In5N2Sb2As (C2)

This crystal was modelled from Ga5N2As3 (C2; itself made from GaAs by substitution) by replacing 66.7% of the As by Sb in an ordered pattern, then replacing Ga by In.

Method
We optimised the atoms and lattice with plane-wave PBEsol in VASP, keeping the symmetry. For comparison we relaxed it with the machine-learned potential PET-MAD-S 1.6.

Computing times, on virtual CPUs of a shared server
Method | k-points | One run
PBEsol (VASP) | 8×8×6 | 3.9 min on 8 CPUs
r2SCAN (VASP) | 8×8×6 | 5.1 min on 16 CPUs
PET-MAD-S 1.6 | n/a | under 1 s on 1 CPU
One run is the wall time to compute the 10-atom cell from scratch, at fixed geometry with those k-points, plus any analysis of its bands, orbitals and charges, which differs between methods.

The density of states is a broadened average over interpolated bands, and can be 20% or more from the value at the Fermi level itself. The orbitals' densities at the program's own Fermi level add up to more than the PBEsol density of states. Two such values in three are over 10% too low, and some by half.

Structure
The crystal is monoclinic (C2). Its primitive cell in extended XYZ format, in Å:
10
Lattice="4.4229 -2.8967 4.5677 4.4229 2.8967 4.5677 -9.0745 0 0.0099" pbc="T T T"
N -1.119 -0.872 2.762
N 0.89 -0.872 6.383
In 1.663 0.633 7.811
In -1.891 0.633 1.334
In -5.166 0.88 2.698
In -0.114 -0.058 4.573
In 4.937 0.88 6.447
Sb -1.842 2.007 5.386
Sb 1.613 2.007 3.759
As 4.423 -0.893 4.568

Stability
At 0 K, PET-MAD-S 1.6 finds no imaginary vibration in a supercell of 40 atoms. In PBEsol it is unstable against its elements.

Properties
Method | Formation energy (eV/atom) | Volume per atom (Å³) | Bulk modulus (GPa) | Density of states at E_F (states/eV per atom)
PBEsol | 0.055 | 24.04 | n/a | 0.02
PET-MAD-S 1.6 | −0.053 | 24.28 | 69 | n/a

It has no band gap in PBEsol.